BeHgZnSe3 (Imm2)

This crystal was derived from BeHgZnTe3 (Imm2; itself made from ZnTe by substitution) by replacing Te by Se.

The geometry is from r2SCAN (our DFT code, 500 eV cutoff) under symmetry constraints. Single-point runs followed with the hybrid HSE06 (our DFT code).

Computing times, on virtual CPUs of a shared AMD EPYC server
Method | k-points | One run
r2SCAN (our DFT code) | 7×7×7 | 75 s on 1 CPU
LAK (VASP) | 7×7×7 | not given
MS0 (VASP) | 7×7×7 | not given
HSE06 (our DFT code) | 4×4×4 | 92 s on 1 CPU
HSE12s (our DFT code) | 4×4×4 | 96 s on 1 CPU
One run is the wall time to compute the 6-atom cell from scratch, at fixed geometry with those k-points, plus any analysis of its bands, orbitals and charges, which differs between methods.

Spin-orbit coupling is left out of the properties listed below, though the crystal holds Hg. For the thermal conductivity, force constants were fitted to randomly displaced supercells, with k-meshes of their own, for the phonons' Boltzmann equation with three-phonon, four-phonon and isotope scattering. The crystal is perfect, ordered and at its 0 K volume, and conduction and scattering by electrons are left out. With r2SCAN or PBEsol, half of about 90 measured crystals came within a fifth and nine in ten within a factor of 2, not counting the softest and most anharmonic, for which no value is given. Heat that tunnels between modes is added, by Wigner's formula. A random alloy can conduct several times less than an ordered one, and tens of times less if its masses differ widely. A learned potential lacks long-range dipole forces, and is typically 10 to 25% from DFT.

The crystal is orthorhombic (Imm2). Its primitive cell in extended XYZ format, in Å:
6
Lattice="0 -3.953 0 -3.9436 0 0 1.9718 -1.9765 -8.7576" pbc="T T T"
Be 0 -3.953 -8.664
Zn -1.972 -1.977 -6.017
Se -1.972 -3.953 -4.596
Se 0 -1.977 -7.474
Se 0 -1.977 -1.069
Hg 0 -3.953 -2.831

Band gap (eV): r2SCAN gives 1.16, HSE06 gives 1.66
Formation energy (eV/atom): r2SCAN gives −0.625
Volume per atom (Å³): r2SCAN gives 22.75
Mean lattice thermal conductivity at 300 K (W/(m K)): r2SCAN gives 2.02

In r2SCAN the gap is direct; the valence edge is mainly Se p; the conduction edge is mainly Hg s and Se s. Local-orbital PBEsol in the program GPAW disagrees on the band gap, giving 0.65 eV. PBEsol in our DFT code disagrees on the band gap, giving 0.71 eV.

At 0 K, r2SCAN finds no imaginary vibration at the zone centre.